Relaxed structures: CsLaIn2Br6

One point defect at a time was put into CsLaIn2Br6: Br vacancy (2-fold site); In vacancy (site 1 of 2); Cs interstitial. The perfect cell has 30 atoms. Its lattice was held, and the atoms relaxed.

CsLaIn2Br6 (R3), relaxed in PBEsol:
{"group": "R3", "cell": {"a": 8.178, "c": 21.233}, "sites": [["Br", "9b", 0.0151, 0.3747, 0.2199], ["Br", "9b", 0.0393, 0.6154, 0.0588], ["Cs", "3a", 0, 0, 0.0026], ["In", "3a", 0, 0, 0.2843], ["In", "3a", 0, 0, 0.7989], ["La", "3a", 0, 0, 0.4835]]}

CsLaIn2Br6 (R3), relaxed in r2SCAN:
{"group": "R3", "cell": {"a": 8.377, "c": 21.204}, "sites": [["Br", "9b", 0.0165, 0.3846, 0.2215], ["Br", "9b", 0.0443, 0.6191, 0.0577], ["Cs", "3a", 0, 0, 0.0053], ["In", "3a", 0, 0, 0.282], ["In", "3a", 0, 0, 0.7965], ["La", "3a", 0, 0, 0.4841]]}

A neutral Br vacancy (2-fold site) in CsLaIn2Br6 (R3), 30-atom cell, spin-polarized, relaxed in PBEsol:
29
Lattice="-8.1776 0 0 4.0888 -7.082 0 0 0 21.2329" pbc="T T T"
Cs 0.055 -0.139 0.445
In 0.014 -4.55 0.685
Br -1.116 -6.691 2.801
Br -5.651 -3.823 2.947
Br -1.63 -2.173 2.935
La -4.127 -1.826 4.402
In -4.06 -6.452 4.454
Cs 0 -4.031 5.661
Br -3.522 -4.062 6.194
Br -6.284 -1.034 6.219
Br -2.46 -0.114 6.208
In -3.555 -1.438 8.758
Br -0.765 -2.442 9.013
Br -4.981 -4.755 10.215
In 0.306 -5.521 10.708
La -0.465 -0.435 11.085
Br -2.409 -6.336 12.625
Br 0.214 -2.734 12.781
Br 1.66 -6.983 13.117
Cs -4.258 -3.148 13.519
In 0.022 -0.621 15.125
Br -1.693 -3.128 16.281
Br -5.024 -0.278 16.389
Br 2.539 -4.714 16.487
La -0.039 -4.982 17.81
In -4.141 -2.574 18.327
Br 1.015 -2.777 19.482
Br -2.236 -4.831 19.806
Br 1.028 -6.734 19.935

A neutral In vacancy (site 1 of 2) in CsLaIn2Br6 (R3), 30-atom cell, spin-polarized, relaxed in PBEsol:
29
Lattice="-8.1776 0 0 4.0888 -7.082 0 0 0 21.2329" pbc="T T T"
In 0 -4.721 1.056
Br -5.255 -4.616 2.434
Br -1.552 -2.243 2.434
Br -5.459 -0.223 2.434
La -4.089 -2.361 3.881
In 0 0 4.262
Br -3.32 -4.461 5.797
Br -6.292 -1.976 5.797
Br -2.654 -0.644 5.797
Cs 0 -4.721 6.988
In -4.089 -2.361 8.123
Br -1.601 -6.978 9.362
Br 2.755 -4.979 9.362
Br -1.154 -2.207 9.362
La 0 0 10.969
In 0 -4.721 11.117
Br 1.723 -6.653 12.629
Br -2.534 -5.248 12.629
Br 0.811 -2.263 12.629
Cs -4.089 -2.361 14.107
Br -5.667 -4.338 16.795
Br -1.587 -2.739 16.795
Br -5.012 -0.005 16.795
La 0 -4.721 18.161
In -4.089 -2.361 18.529
Br 0.689 -6.847 20.184
Br -2.185 -4.255 20.184
Br 1.496 -3.062 20.184
Cs 0 0 21.149

A neutral In vacancy (site 1 of 2) in CsLaIn2Br6 (R3), 30-atom cell, spin-polarized, relaxed in r2SCAN:
29
Lattice="-8.3769 0 0 4.1885 -7.2546 0 0 0 21.2044" pbc="T T T"
In 0 -4.836 1.226
Br -5.007 -4.785 2.322
Br -1.729 -1.944 2.322
Br -5.829 -0.526 2.322
La -4.188 -2.418 3.821
In 0 0 4.181
Br -3.458 -4.493 5.893
Br -6.351 -2.013 5.893
Br -2.757 -0.748 5.893
Cs 0 -4.836 6.551
In -4.188 -2.418 8.061
Br -1.676 -6.726 9.355
Br 2.474 -5.343 9.355
Br -0.798 -2.441 9.355
La 0 0 10.94
In 0 -4.836 11.122
Br 1.679 -6.802 12.568
Br -2.542 -5.308 12.568
Br 0.863 -2.399 12.568
Cs -4.188 -2.418 14.53
Br -1.262 -7.081 16.844
Br 2.574 -4.807 16.844
Br -1.313 -2.621 16.844
La 0 -4.836 18.189
In -4.188 -2.418 18.65
Br 0.645 -6.962 20.259
Br -2.163 -4.332 20.259
Br 1.518 -3.215 20.259
Cs 0 0 20.519

A neutral Cs interstitial in CsLaIn2Br6 (R3), 30-atom cell, spin-polarized, relaxed in PBEsol:
31
Lattice="-8.1776 0 0 4.0888 -7.082 0 0 0 21.2329" pbc="T T T"
Cs -4.089 -2.361 0.232
Cs 0 0 0.512
In 0 -4.721 1.086
Br -5.543 -4.283 2.741
Br -1.697 -2.659 2.741
Br -5.026 -0.14 2.741
In 0 0 4.23
La -4.089 -2.361 4.62
Br -3.376 -4.841 6.011
Br -6.593 -1.738 6.011
Br -2.297 -0.503 6.011
Cs 0 -4.721 7.097
In -4.089 -2.361 8.157
Br -1.563 -6.915 9.613
Br 2.681 -4.978 9.613
Br -1.118 -2.271 9.613
La 0 0 11.023
In 0 -4.721 11.404
Br 1.97 -6.569 13.04
Br -2.586 -5.503 13.04
Br 0.615 -2.091 13.04
Cs -4.089 -2.361 13.24
In 0 0 15.245
Br -0.731 -7.047 16.186
Br 2.38 -4.191 16.186
Br -1.649 -2.926 16.186
La 0 -4.721 17.808
In -4.089 -2.361 17.835
Br 1.241 -6.633 19.679
Br -2.276 -4.84 19.679
Br 1.035 -2.691 19.679

A neutral Cs interstitial in CsLaIn2Br6 (R3), 30-atom cell, spin-polarized, relaxed in r2SCAN:
31
Lattice="-8.3769 0 0 4.1885 -7.2546 0 0 0 21.2044" pbc="T T T"
Cs -4.188 -2.418 0.303
Cs 0 0 0.491
In 0 -4.836 1.258
Br -5.815 -4.215 2.94
Br -1.819 -2.928 2.94
Br -4.932 -0.111 2.94
In 0 0 4.298
La -4.188 -2.418 4.88
Br -3.558 -5.023 6.11
Br -6.759 -1.661 6.11
Br -2.248 -0.57 6.11
Cs 0 -4.836 6.611
In -4.188 -2.418 8.509
Br -1.69 -6.833 9.382
Br 2.574 -5.302 9.382
Br -0.884 -2.375 9.382
La 0 0 10.854
In 0 -4.836 11.302
Br 2.05 -6.81 12.918
Br -2.734 -5.625 12.918
Br 0.684 -2.074 12.918
Cs -4.188 -2.418 13.225
In 0 0 15.122
Br -0.642 -7.206 16.136
Br 2.373 -4.208 16.136
Br -1.731 -3.095 16.136
La 0 -4.836 17.797
In -4.188 -2.418 17.77
Br 1.293 -6.771 19.667
Br -2.322 -4.989 19.667
Br 1.029 -2.749 19.667
